Relaxed structures: Bi3Te2Se

In Bi3Te2Se, one Se atom in 6 (site 1 of 2) was replaced by P, Cl or Br. All runs used one cell of 36 atoms, in which the atoms and the lattice relaxed.

P substituting for Se (site 1 of 2) in Bi3Te2Se (P3m1), 1 in 6, relaxed in PBE+D3(BJ) (VASP):
{"group": "P31m", "cell": {"a": 7.467, "c": 23.583}, "sites": [["Bi", "1a", 0, 0, 0.4703], ["Bi", "1a", 0, 0, 0.7108], ["Bi", "2b", "1/3", "2/3", 0.4708], ["Bi", "2b", "1/3", "2/3", 0.7078], ["Bi", "3c", 0, 0.3147, 0.8841], ["Bi", "3c", 0, 0.3349, 0.1135], ["Bi", "3c", 0, 0.6672, 0.2885], ["Bi", "3c", 0, 0.6673, 0.547], ["P", "1a", 0, 0, 0.9463], ["Se", "2b", "1/3", "2/3", 0.9438], ["Se", "3c", 0, 0.3345, 0.6427], ["Te", "1a", 0, 0, 0.2027], ["Te", "2b", "1/3", "2/3", 0.2033], ["Te", "3c", 0, 0.3335, 0.3653], ["Te", "3c", 0, 0.6658, 0.7926], ["Te", "3c", 0, 0.6701, 0.0389]]}

Cl substituting for Se (site 1 of 2) in Bi3Te2Se (P3m1), 1 in 6, spin-polarized, relaxed in PBE+D3(BJ) (VASP):
{"group": "P31m", "cell": {"a": 7.614, "c": 23.123}, "sites": [["Bi", "1a", 0, 0, 0.3021], ["Bi", "1a", 0, 0, 0.5274], ["Bi", "2b", "1/3", "2/3", 0.2945], ["Bi", "2b", "1/3", "2/3", 0.5271], ["Bi", "3c", 0, 0.3325, 0.4536], ["Bi", "3c", 0, 0.333, 0.7079], ["Bi", "3c", 0, 0.6466, 0.124], ["Bi", "3c", 0, 0.6661, 0.8818], ["Cl", "1a", 0, 0, 0.0676], ["Se", "2b", "1/3", "2/3", 0.0591], ["Se", "3c", 0, 0.6613, 0.3581], ["Te", "1a", 0, 0, 0.7938], ["Te", "2b", "1/3", "2/3", 0.7934], ["Te", "3c", 0, 0.33, 0.2072], ["Te", "3c", 0, 0.3322, 0.9556], ["Te", "3c", 0, 0.666, 0.6321]]}

Br substituting for Se (site 1 of 2) in Bi3Te2Se (P3m1), 1 in 6, spin-polarized, relaxed in PBE+D3(BJ) (VASP):
{"group": "P31m", "cell": {"a": 7.62, "c": 23.213}, "sites": [["Bi", "1a", 0, 0, 0.4723], ["Bi", "1a", 0, 0, 0.6958], ["Bi", "2b", "1/3", "2/3", 0.473], ["Bi", "2b", "1/3", "2/3", 0.7047], ["Bi", "3c", 0, 0.3328, 0.1198], ["Bi", "3c", 0, 0.358, 0.874], ["Bi", "3c", 0, 0.6669, 0.2928], ["Bi", "3c", 0, 0.6678, 0.5459], ["Br", "1a", 0, 0, 0.9373], ["Se", "2b", "1/3", "2/3", 0.9396], ["Se", "3c", 0, 0.3405, 0.6411], ["Te", "1a", 0, 0, 0.2076], ["Te", "2b", "1/3", "2/3", 0.2075], ["Te", "3c", 0, 0.3338, 0.3682], ["Te", "3c", 0, 0.665, 0.0464], ["Te", "3c", 0, 0.6742, 0.791]]}
